Relaxed structures: Ca2Pt3InAl4

One point defect at a time was put into Ca2Pt3InAl4: Pt vacancy (5-fold site); Ca interstitial; In interstitial. The perfect cell has 30 atoms. Its lattice was held, and the atoms relaxed.

A neutral Pt vacancy (5-fold site) in Ca2Pt3InAl4 (P-4m2), 30-atom cell, relaxed in r2SCAN:
29
Lattice="4.2331 4.2331 0 -8.4661 4.2331 0 0 0 10.9081" pbc="T T T"
Pt -0.005 0.005 0.005
In -2.127 2.117 0.007
Pt 0.005 4.228 0.005
In -6.339 6.349 0.007
Al -6.346 4.221 1.61
Al -2.121 4.245 1.61
Al 2.117 4.233 1.635
Ca -4.244 2.127 2.81
Ca 0 2.117 2.778
Ca -4.222 6.339 2.81
Pt -6.364 4.244 4.092
Pt -2.102 4.222 4.092
Pt 2.117 4.233 4.117
Al 0.007 0.012 5.432
Al -2.1 2.124 5.435
Al 2.1 2.109 5.435
Al -0.007 4.221 5.432
Al -4.233 4.233 5.483
Al -2.117 6.35 5.494
Pt 0.05 6.308 6.821
Pt -4.283 6.391 6.821
Ca -6.312 4.214 8.105
Ca 2.117 4.233 8.105
Ca -2.155 4.252 8.105
Al 0 2.117 9.309
Al 0.011 6.318 9.277
Al -4.244 6.381 9.277
Pt -4.233 4.233 10.885
In -2.117 6.35 10.889

A neutral Pt vacancy (5-fold site) in Ca2Pt3InAl4 (P-4m2), 30-atom cell, relaxed in PBEsol:
29
Lattice="4.2048 4.2048 0 -8.4097 4.2048 0 0 0 10.8992" pbc="T T T"
Al -6.298 4.199 1.614
Al -2.111 4.21 1.614
Al 2.102 4.205 1.623
Ca 0 2.102 2.79
Ca -4.196 6.304 2.816
Ca -0.009 6.31 2.816
Pt -6.324 4.221 4.089
Pt -2.086 4.189 4.089
Pt 2.102 4.205 4.1
Al 0.002 0.031 5.453
Al -2.066 2.104 5.456
Al 2.066 2.101 5.456
Al -4.205 4.205 5.48
Al -0.002 4.174 5.453
Al -2.102 6.307 5.49
Pt -4.255 6.348 6.829
Pt 0.05 6.267 6.829
Ca -6.26 4.17 8.098
Ca -2.15 4.24 8.098
Ca 2.102 4.205 8.095
Al 0 2.102 9.179
Al -4.224 6.337 9.283
Al 0.019 6.278 9.283
Pt -0.005 0.008 10.891
In -2.062 2.104 10.883
In 2.062 2.101 10.883
Pt -4.205 4.205 10.884
Pt 0.005 4.197 10.891
In -2.102 6.307 10.889

A neutral Ca interstitial in Ca2Pt3InAl4 (P-4m2), 30-atom cell, relaxed in r2SCAN:
31
Lattice="4.2331 4.2331 0 -8.4661 4.2331 0 0 0 10.9081" pbc="T T T"
In -2.256 2.331 0.067
In -6.35 6.208 0.084
Pt 4.017 4.217 0.152
Ca -3.853 4.951 1.407
Al -1.126 4.242 1.64
Al -6.751 4.023 1.717
Al 1.95 4.29 1.663
Ca 0.021 1.95 2.973
Ca -4.182 2.242 3.111
Ca -4.614 6.718 3.319
Pt -2.107 4.329 3.917
Pt -6.404 4.286 4.133
Pt 2.021 4.348 4.186
Al -4.203 4.384 5.388
Al -2.227 6.361 5.404
Al -2.067 2.265 5.459
Al -0.095 4.192 5.453
Al -0.052 0.114 5.587
Al 2.009 2.172 5.578
Pt -4.27 2.154 6.564
Pt -0.055 2.168 6.939
Pt -4.265 6.442 6.859
Ca -6.333 4.27 7.926
Ca -2.084 4.295 8.031
Ca 2.133 4.165 8.057
Al 0.173 6.18 8.936
Al -4.102 6.595 9.342
Al -0.068 1.993 9.387
Pt -4.341 4.208 9.873
Pt 0.305 4.204 10.601
In -1.681 6.411 10.834

A neutral Ca interstitial in Ca2Pt3InAl4 (P-4m2), 30-atom cell, relaxed in PBEsol:
31
Lattice="4.2048 4.2048 0 -8.4097 4.2048 0 0 0 10.8992" pbc="T T T"
In -2.25 2.339 0.11
In -6.307 6.15 0.082
Pt 3.942 4.207 0.154
Ca -3.809 4.924 1.418
Al -6.716 3.959 1.68
Al -1.072 4.225 1.655
Al 1.909 4.253 1.681
Ca 0.013 1.917 2.963
Ca -4.158 2.244 3.123
Ca -4.59 6.675 3.315
Pt -2.104 4.309 3.91
Pt -6.365 4.263 4.096
Pt 2.005 4.316 4.185
Al -0.102 4.169 5.449
Al -4.189 4.363 5.385
Al -2.218 6.336 5.397
Al -2.059 2.255 5.452
Al -0.048 0.108 5.578
Al 1.997 2.147 5.569
Pt -4.248 2.152 6.566
Pt -0.062 2.155 6.942
Pt -4.235 6.394 6.873
Ca -6.282 4.245 7.923
Ca 2.116 4.113 8.032
Ca -2.061 4.29 8.023
Al 0.225 6.144 8.923
Al -4.061 6.576 9.348
Al -0.093 1.959 9.378
Pt -4.307 4.187 9.882
Pt 0.324 4.164 10.564
In -1.646 6.326 10.8

A neutral In interstitial in Ca2Pt3InAl4 (P-4m2), 30-atom cell, relaxed in r2SCAN:
31
Lattice="4.2331 4.2331 0 -8.4661 4.2331 0 0 0 10.9081" pbc="T T T"
Pt -0.014 0.052 0.085
In -2 2.174 0.149
In 2.027 2.162 0.149
Pt 0.041 4.285 0.085
In -2.103 6.401 0.098
In -4.219 4.285 0.368
Al 2.13 4.285 1.691
Al -6.606 4.25 1.836
Al -1.833 4.32 1.836
Ca 0.014 2.168 2.972
Ca -4.176 2.272 2.986
Ca -4.263 6.297 2.986
Pt 2.13 4.285 4.103
Pt -6.331 4.303 4.254
Pt -2.108 4.266 4.254
Al -0.042 0.043 5.475
Al -2.099 2.115 5.517
Al 2.126 2.221 5.517
Al 0.07 4.294 5.475
Al -2.103 6.401 5.546
Al -4.219 4.285 5.68
Pt -4.194 2.1 6.883
Pt 0.014 2.168 6.867
Pt -4.245 6.47 6.883
Ca -1.695 4.242 8.051
Ca -6.744 4.327 8.051
Ca 2.13 4.285 8.124
Pt -4.219 4.285 8.588
Al 0.014 2.168 9.364
Al 0.11 6.217 9.381
Al -4.316 6.586 9.381

A neutral In interstitial in Ca2Pt3InAl4 (P-4m2), 30-atom cell, relaxed in PBEsol:
31
Lattice="4.2048 4.2048 0 -8.4097 4.2048 0 0 0 10.8992" pbc="T T T"
Pt -0.02 0.057 0.087
Pt 0.047 4.25 0.087
In -2.089 6.359 0.066
In 2.008 2.138 0.157
In -1.981 2.17 0.157
In -4.191 4.256 0.385
Al 2.116 4.256 1.691
Al -6.577 4.206 1.835
Al -1.806 4.307 1.835
Ca 0.014 2.154 2.972
Ca -4.141 2.263 2.985
Ca -4.241 6.25 2.985
Pt 2.116 4.256 4.094
Pt -2.096 4.245 4.24
Pt -6.287 4.268 4.24
Al -0.039 0.038 5.473
Al -2.084 2.107 5.509
Al 2.111 2.2 5.509
Al 0.066 4.269 5.473
Al -2.089 6.359 5.552
Al -4.191 4.256 5.665
Pt -4.159 2.097 6.891
Pt 0.014 2.154 6.866
Pt -4.224 6.416 6.891
Ca -1.684 4.219 8.038
Ca -6.699 4.294 8.038
Ca 2.116 4.256 8.1
Pt -4.191 4.256 8.606
Al 0.014 2.154 9.349
Al 0.131 6.156 9.373
Al -4.309 6.561 9.373
